Relaxed structures: NbWCN

In NbWCN, every Nb atom was replaced by V, Ru, Hf or Ta. Each began in the structure of NbWCN, and the atoms and the lattice relaxed within its symmetry.

HfWCN (Pmn21), held on the lattice of NbWCN, relaxed in LDA:
{"group": "Pmn2_1", "cell": {"a": 2.897, "b": 5.656, "c": 5.043}, "sites": [["C", "2a", 0, 0.5105, 0.6665], ["Hf", "2a", 0, 0.753, 0.9995], ["N", "2a", 0, 0.9867, 0.6602], ["W", "2a", 0, 0.2555, 0.0007]]}
